YLuZrP3 (Cmcm)

YLuZrP3 was built from Y2ZrP3 (I4/mmm) by replacing 50% of the Y by Lu in an ordered pattern.

r2SCAN: meta-GGA DFT (our DFT code), gave the structure
HSE06: hybrid DFT (our DFT code), relaxed for itself
PBEsol: plane-wave DFT (our DFT code), relaxed for itself

Computing times, on virtual CPUs of a shared AMD EPYC server
Method | k-points | One run
r2SCAN (our DFT code) | 6×6×6 | 99 s on 1 CPU
PBEsol (our DFT code) | 6×6×6 | 75 s on 1 CPU
MS-B86bl (VASP) | 6×6×6 | not given
r2SCAN+SOC (our DFT code) | 6×6×6 | 97 s on 4 CPUs
HISS (our DFT code) | 6×6×6 | 1.9 min on 8 CPUs
HSE06 (our DFT code) | 6×6×6 | 1.8 min on 8 CPUs
One run is the wall time to compute the 12-atom cell from scratch, at fixed geometry with those k-points, plus any analysis of its bands, orbitals and charges, which differs between methods.

The formation energy's elemental references include orthorhombic P. HSE06 tends to make a metal's bands too wide and its moments too large, so a GGA is often nearer to measurement. The density of states is a broadened average over interpolated bands, and can be 20% or more from the value at the Fermi level itself.

{"space_group": "Cmcm (No. 63)", "abc_angstrom": [5.486, 16.421, 5.484], "angles": [90, 90, 90], "sites": [["P", "4c", 0, 0.2478, 0.25], ["P", "4c", 0, 0.0861, 0.75], ["P", "4c", 0, 0.5883, 0.25], ["Lu", "4c", 0, 0.0828, 0.25], ["Y", "4c", 0, 0.4164, 0.25], ["Zr", "4c", 0, 0.2497, 0.75]]}

Property | Method and value
Formation energy (eV/atom) | r2SCAN gives −1.726, HSE06 gives −1.702, PBEsol gives −1.572
Volume per atom (Å³) | r2SCAN gives 20.59, HSE06 gives 20.45, PBEsol gives 19.83
Bulk modulus (GPa) | PBEsol gives 111
Density of states within 0.4 eV of E_F (states/eV per atom) | r2SCAN gives 0.26, HSE06 gives 0.22, PBEsol gives 0.27
Shear modulus (GPa) | PBEsol gives 75
Debye temperature from elasticity (K) | PBEsol gives 421

It has no band gap in r2SCAN. It has none in HISS or HSE06 either.

At 0 K, r2SCAN finds no imaginary vibration at the zone centre. Its r2SCAN energy of mixing from Y2ZrP3 and Lu2ZrP3 in the I4/mmm structure is +4 meV/atom.